Relaxed structures: HfSc2Pt2Ag3

Hydrostatic pressure was applied to HfSc2Pt2Ag3. The atoms and the lattice relaxed at each pressure.

HfSc2Pt2Ag3 (Amm2), at 5 GPa, relaxed in r2SCAN:
{"group": "Amm2", "cell": {"a": 3.206, "b": 12.508, "c": 7.235}, "sites": [["Ag", "2b", 0.5, 0, 0.7762], ["Ag", "4e", 0.5, 0.1118, 0.112], ["Hf", "2a", 0, 0, 0.4131], ["Pt", "4e", 0.5, 0.1657, 0.5002], ["Sc", "4d", 0, 0.2071, 0.7931]]}

HfSc2Pt2Ag3 (Amm2), at 5 GPa, relaxed in PBEsol:
{"group": "Amm2", "cell": {"a": 3.177, "b": 12.411, "c": 7.174}, "sites": [["Ag", "2b", 0.5, 0, 0.7748], ["Ag", "4e", 0.5, 0.1124, 0.1126], ["Hf", "2a", 0, 0, 0.4101], ["Pt", "4e", 0.5, 0.1662, 0.5004], ["Sc", "4d", 0, 0.2056, 0.7946]]}

HfSc2Pt2Ag3 (Amm2), at 5 GPa, relaxed in HSE06:
{"group": "Amm2", "cell": {"a": 3.231, "b": 12.529, "c": 7.243}, "sites": [["Ag", "2b", 0.5, 0, 0.7759], ["Ag", "4e", 0.5, 0.1123, 0.1122], ["Hf", "2a", 0, 0, 0.4158], ["Pt", "4e", 0.5, 0.1655, 0.5002], ["Sc", "4d", 0, 0.2089, 0.7917]]}

HfSc2Pt2Ag3 (Amm2), at 10 GPa, relaxed in r2SCAN:
{"group": "Amm2", "cell": {"a": 3.16, "b": 12.398, "c": 7.165}, "sites": [["Ag", "2b", 0.5, 0, 0.7761], ["Ag", "4e", 0.5, 0.1119, 0.1118], ["Hf", "2a", 0, 0, 0.4103], ["Pt", "4e", 0.5, 0.1663, 0.5004], ["Sc", "4d", 0, 0.2055, 0.7946]]}

HfSc2Pt2Ag3 (Amm2), at 10 GPa, relaxed in PBEsol:
{"group": "Amm2", "cell": {"a": 3.13, "b": 12.31, "c": 7.11}, "sites": [["Ag", "2b", 0.5, 0, 0.7747], ["Ag", "4e", 0.5, 0.1125, 0.1123], ["Hf", "2a", 0, 0, 0.4074], ["Pt", "4e", 0.5, 0.1667, 0.5006], ["Sc", "4d", 0, 0.204, 0.796]]}

HfSc2Pt2Ag3 (Amm2), at 10 GPa, relaxed in HSE06:
{"group": "Amm2", "cell": {"a": 3.18, "b": 12.419, "c": 7.17}, "sites": [["Ag", "2b", 0.5, 0, 0.7759], ["Ag", "4e", 0.5, 0.1123, 0.1119], ["Hf", "2a", 0, 0, 0.4124], ["Pt", "4e", 0.5, 0.1661, 0.5004], ["Sc", "4d", 0, 0.2071, 0.7935]]}

HfSc2Pt2Ag3 (Amm2), at 20 GPa, relaxed in r2SCAN:
{"group": "Amm2", "cell": {"a": 3.076, "b": 12.23, "c": 7.059}, "sites": [["Ag", "2b", 0.5, 0, 0.7758], ["Ag", "4e", 0.5, 0.112, 0.1115], ["Hf", "2a", 0, 0, 0.406], ["Pt", "4e", 0.5, 0.1673, 0.5007], ["Sc", "4d", 0, 0.203, 0.7969]]}

HfSc2Pt2Ag3 (Amm2), at 20 GPa, relaxed in PBEsol:
{"group": "Amm2", "cell": {"a": 3.038, "b": 12.166, "c": 7.018}, "sites": [["Ag", "2b", 0.5, 0, 0.7745], ["Ag", "4e", 0.5, 0.1126, 0.112], ["Hf", "2a", 0, 0, 0.4033], ["Pt", "4e", 0.5, 0.1677, 0.5009], ["Sc", "4d", 0, 0.2015, 0.7982]]}

HfSc2Pt2Ag3 (Amm2), at 20 GPa, relaxed in HSE06:
{"group": "Amm2", "cell": {"a": 3.078, "b": 12.273, "c": 7.073}, "sites": [["Ag", "2b", 0.5, 0, 0.776], ["Ag", "4e", 0.5, 0.1125, 0.1116], ["Hf", "2a", 0, 0, 0.4067], ["Pt", "4e", 0.5, 0.1668, 0.5008], ["Sc", "4d", 0, 0.2044, 0.7962]]}
